Computed properties of SrTiO2Se (Pmm2)

This crystal was built from PbTiO2Se (Pmm2; itself made from PbTiO3 by substitution) by replacing Pb by Sr.

We optimised the atoms and lattice with plane-wave PBEsol in Quantum ESPRESSO, keeping the symmetry. We then ran the hybrid HSEsol (VASP) on the result. For comparison we relaxed it with the machine-learned potential SevenNet-0 and revTPSS (VASP).

Computing times, on virtual CPUs of a shared server
Method | k-points | One run
PBEsol (Quantum ESPRESSO) | 5×7×5 | 2.9 min on 1 CPU
revTPSS (VASP) | 5×7×5 | not given
HSEsol (VASP) | 3×4×3 | not given
SevenNet-0 | n/a | under 1 s on 1 CPU
One run is the wall time to compute the 5-atom cell from scratch, at fixed geometry with those k-points, plus any analysis of its bands, orbitals and charges, which differs between methods.

A machine-learned potential finds that this structure, once disturbed, distorts and gains at least 109 meV per atom.

Property | Method and value
Band gap (eV) | PBEsol gives 1.19, HSEsol gives 2.17, revTPSS gives 1.33
Formation energy (eV/atom) | PBEsol gives −2.426, SevenNet-0 gives −2.427
Volume per atom (Å³) | PBEsol gives 17.38, SevenNet-0 gives 18.24, revTPSS gives 17.81
Harmonic-mean hole mass (m_e) | PBEsol gives 0.33

In PBEsol the gap is direct; the valence edge is mainly Se p; the conduction edge is mainly Ti d.

At 0 K, SevenNet-0 finds it unstable, with imaginary vibration at the zone centre (down to 116i cm⁻¹).

Orthorhombic, Pmm2 (No. 25), with a = 3.817 Å, b = 4.899 Å, c = 4.647 Å
O 1b (0, 1/2, 0.427), 1d (1/2, 1/2, 0.001)
Ti 1d (1/2, 1/2, 0.372)
Se 1c (1/2, 0, 0.509)
Sr 1a (0, 0, 0.002)

Sr has 4 Se at 2.98 to 3.03 Å; Ti has 3 O at 1.73 to 1.93 and 2 Se at 2.53 Å.